Crystal record: Mn3Sn2O2 (R-3m)

This crystal was derived from Mn3Sn2S2 (R-3m) by replacing S by O.

How was it computed?
Structure relaxed by PBEsol in the program VASP. Relaxed separately: SCAN (VASP).

Computing times, on virtual CPUs of a shared AMD EPYC server
Method | k-points | One run
PBEsol (VASP) | 9×9×9 | not given
SCAN (VASP) | 9×9×9 | not given
PBEsol+DMFT (w2dynamics) | 10×10×10 | 7.8 min on 8 CPUs
One run is the wall time to compute the 7-atom cell from scratch, at fixed geometry with those k-points, plus any analysis of its bands, orbitals and charges, which differs between methods. DMFT's k-points and times are for primitive cells, which can have fewer atoms, and one run covers its bands and all the iterations of its loop.

A machine-learned potential finds that this structure, once disturbed, distorts and gains at least 84 meV per atom. The formation energy's elemental references include antiferromagnetic fcc Mn. The density of states is a broadened average over interpolated bands, and can be 20% or more from the value at the Fermi level itself. Bulk Mn3Sn2O2 was computed with parallel spins. At its relaxed geometry under PBEsol, one antiparallel start ends about 45 meV per magnetic atom higher, and no other order was tried.

Where are the atoms?
data_Mn3Sn2O2
_symmetry_space_group_name_H-M 'R-3m'
_symmetry_Int_Tables_number 166
_cell_length_a 5.198
_cell_length_b 5.198
_cell_length_c 12.95
_cell_angle_alpha 90
_cell_angle_beta 90
_cell_angle_gamma 120
loop_
_atom_site_label
_atom_site_fract_x
_atom_site_fract_y
_atom_site_fract_z
O1 0 0 0.2581
Mn1 0 0.5 0.5
Sn1 0 0 0
Sn2 0 0 0.5

What does the calculation predict?
Property | PBEsol | SCAN
Formation energy (eV/atom) | −0.679 | n/a
Spin moment per atom (μB) | 0.71 | 1.49
Volume per atom (Å³) | 14.43 | n/a
Density of states at E_F (states/eV per atom) | 0.33 | 0.39

It has no band gap in PBEsol, and the states at the Fermi level are mainly Mn d. Dynamical mean-field theory (PBEsol+DMFT in w2dynamics; U = 6.8 eV and J = 0.76 eV on Mn d; a static U of 8 eV on O p) describes the paramagnet at 600 K. Such results depend on U and J, and some true Mott insulators stay metals. The paramagnet is a bad metal, in which d electrons of Mn scatter too strongly to form quasiparticles, so it has no mass enhancement. It has unscreened d moments of up to 2.2 μB.